Relaxed structures: AgInTe2

In AgInTe2, one In atom in 8 was replaced by Zn, Cd or Pb. All runs used one cell of 32 atoms, in which the atoms and the lattice relaxed.

Zn substituting for In in AgInTe2 (I-42d), 1 in 8, relaxed in r2SCAN (doubtful: the k-mesh, or the interpolation on it, may be too coarse):
{"group": "I-4", "cell": {"a": 9.185, "c": 25.435}, "sites": [["Ag", "4e", 0, 0, 0.2525], ["Ag", "4f", 0, 0.5, 0.0008], ["Ag", "8g", 0.2434, 0.2496, 0.6266], ["In", "2a", 0, 0, 0], ["In", "2b", 0, 0, 0.5], ["In", "2c", 0, 0.5, 0.25], ["In", "8g", 0.2438, 0.7489, 0.6273], ["Te", "8g", 0.0009, 0.7491, 0.4365], ["Te", "8g", 0.0019, 0.26, 0.6916], ["Te", "8g", 0.0021, 0.7476, 0.9371], ["Te", "8g", 0.0022, 0.2471, 0.1874], ["Zn", "2d", 0, 0.5, 0.75]]}

Zn substituting for In in AgInTe2 (I-42d), 1 in 8, relaxed in PBEsol (doubtful: the k-mesh, or the interpolation on it, may be too coarse):
{"group": "I-4", "cell": {"a": 9.077, "c": 25.208}, "sites": [["Ag", "4e", 0, 0, 0.2521], ["Ag", "4f", 0, 0.5, 0.0008], ["Ag", "8g", 0.2438, 0.25, 0.6266], ["In", "2a", 0, 0, 0], ["In", "2b", 0, 0, 0.5], ["In", "2c", 0, 0.5, 0.25], ["In", "8g", 0.2435, 0.7493, 0.6273], ["Te", "8g", 0.0038, 0.7465, 0.4364], ["Te", "8g", 0.0045, 0.7449, 0.9371], ["Te", "8g", 0.0047, 0.2445, 0.1874], ["Te", "8g", 0.0047, 0.2581, 0.692], ["Zn", "2d", 0, 0.5, 0.75]]}

Zn substituting for In in AgInTe2 (I-42d), 1 in 8, relaxed in r2SCAN+rVV10 (doubtful: the k-mesh, or the interpolation on it, may be too coarse):
{"group": "I-4", "cell": {"a": 9.128, "c": 25.26}, "sites": [["Ag", "4e", 0, 0, 0.2525], ["Ag", "4f", 0, 0.5, 0.0008], ["Ag", "8g", 0.2433, 0.2495, 0.6265], ["In", "2a", 0, 0, 0], ["In", "2b", 0, 0, 0.5], ["In", "2c", 0, 0.5, 0.25], ["In", "8g", 0.2437, 0.7488, 0.6273], ["Te", "8g", 0.0013, 0.7485, 0.4364], ["Te", "8g", 0.0026, 0.2598, 0.6918], ["Te", "8g", 0.0027, 0.747, 0.9371], ["Te", "8g", 0.0029, 0.2464, 0.1874], ["Zn", "2d", 0, 0.5, 0.75]]}

Cd substituting for In in AgInTe2 (I-42d), 1 in 8, relaxed in r2SCAN (doubtful: the k-mesh, or the interpolation on it, may be too coarse):
{"group": "I-4", "cell": {"a": 9.218, "c": 25.601}, "sites": [["Ag", "4e", 0, 0, 0.2515], ["Ag", "4f", 0, 0.5, 0.5025], ["Ag", "8g", 0.2469, 0.7511, 0.3751], ["Cd", "2d", 0, 0.5, 0.75], ["In", "2a", 0, 0, 0], ["In", "2b", 0, 0, 0.5], ["In", "2c", 0, 0.5, 0.25], ["In", "8g", 0.2466, 0.7529, 0.6259], ["Te", "8g", 0.0012, 0.7502, 0.9363], ["Te", "8g", 0.0012, 0.7458, 0.4388], ["Te", "8g", 0.0013, 0.2478, 0.1875], ["Te", "8g", 0.0028, 0.248, 0.6872]]}

Cd substituting for In in AgInTe2 (I-42d), 1 in 8, relaxed in PBEsol (doubtful: the k-mesh, or the interpolation on it, may be too coarse):
{"group": "I-4", "cell": {"a": 9.108, "c": 25.363}, "sites": [["Ag", "4e", 0, 0, 0.2512], ["Ag", "4f", 0, 0.5, 0.5022], ["Ag", "8g", 0.2469, 0.7508, 0.375], ["Cd", "2d", 0, 0.5, 0.75], ["In", "2a", 0, 0, 0], ["In", "2b", 0, 0, 0.5], ["In", "2c", 0, 0.5, 0.25], ["In", "8g", 0.2462, 0.7525, 0.626], ["Te", "8g", 0.0036, 0.7434, 0.4386], ["Te", "8g", 0.0039, 0.245, 0.1875], ["Te", "8g", 0.004, 0.7473, 0.9363], ["Te", "8g", 0.0057, 0.2466, 0.6877]]}

Cd substituting for In in AgInTe2 (I-42d), 1 in 8, relaxed in r2SCAN+rVV10 (doubtful: the k-mesh, or the interpolation on it, may be too coarse):
{"group": "I-4", "cell": {"a": 9.16, "c": 25.419}, "sites": [["Ag", "4e", 0, 0, 0.2514], ["Ag", "4f", 0, 0.5, 0.5028], ["Ag", "8g", 0.2464, 0.7509, 0.3752], ["Cd", "2d", 0, 0.5, 0.75], ["In", "2a", 0, 0, 0], ["In", "2b", 0, 0, 0.5], ["In", "2c", 0, 0.5, 0.25], ["In", "8g", 0.2465, 0.7529, 0.626], ["Te", "8g", 0.0014, 0.745, 0.4389], ["Te", "8g", 0.0019, 0.7498, 0.9362], ["Te", "8g", 0.002, 0.2472, 0.1875], ["Te", "8g", 0.0036, 0.2477, 0.6873]]}

Pb substituting for In in AgInTe2 (I-42d), 1 in 8, spin-polarized, relaxed in r2SCAN (doubtful: the k-mesh, or the interpolation on it, may be too coarse):
{"group": "I-4", "cell": {"a": 9.289, "c": 25.667}, "sites": [["Ag", "4e", 0, 0, 0.2478], ["Ag", "4f", 0, 0.5, 0.5036], ["Ag", "8g", 0.2494, 0.7498, 0.3758], ["In", "2a", 0, 0, 0], ["In", "2b", 0, 0, 0.5], ["In", "2c", 0, 0.5, 0.25], ["In", "8g", 0.2432, 0.253, 0.3767], ["Pb", "2d", 0, 0.5, 0.75], ["Te", "8g", 0.0008, 0.767, 0.6839], ["Te", "8g", 0.0012, 0.2507, 0.1869], ["Te", "8g", 0.0013, 0.2484, 0.9364], ["Te", "8g", 0.0045, 0.7452, 0.4401]]}

Pb substituting for In in AgInTe2 (I-42d), 1 in 8, spin-polarized, relaxed in PBEsol (doubtful: the k-mesh, or the interpolation on it, may be too coarse):
{"group": "I-4", "cell": {"a": 9.178, "c": 25.438}, "sites": [["Ag", "4e", 0, 0, 0.2478], ["Ag", "4f", 0, 0.5, 0.5027], ["Ag", "8g", 0.2494, 0.25, 0.1243], ["In", "2a", 0, 0, 0], ["In", "2b", 0, 0, 0.5], ["In", "2c", 0, 0.5, 0.25], ["In", "8g", 0.2442, 0.2526, 0.3766], ["Pb", "2d", 0, 0.5, 0.75], ["Te", "8g", 0.0019, 0.7482, 0.9367], ["Te", "8g", 0.0023, 0.2313, 0.6841], ["Te", "8g", 0.0037, 0.2477, 0.1869], ["Te", "8g", 0.007, 0.7432, 0.4397]]}

Pb substituting for In in AgInTe2 (I-42d), 1 in 8, spin-polarized, relaxed in r2SCAN+rVV10 (doubtful: the k-mesh, or the interpolation on it, may be too coarse):
{"group": "I-4", "cell": {"a": 9.231, "c": 25.48}, "sites": [["Ag", "4e", 0, 0, 0.2474], ["Ag", "4f", 0, 0.5, 0.504], ["Ag", "8g", 0.2494, 0.7499, 0.3757], ["In", "2a", 0, 0, 0], ["In", "2b", 0, 0, 0.5], ["In", "2c", 0, 0.5, 0.25], ["In", "8g", 0.2427, 0.253, 0.3767], ["Pb", "2d", 0, 0.5, 0.75], ["Te", "8g", 0.0003, 0.7677, 0.6839], ["Te", "8g", 0.0008, 0.2487, 0.9362], ["Te", "8g", 0.0019, 0.2503, 0.1869], ["Te", "8g", 0.0054, 0.7443, 0.4402]]}
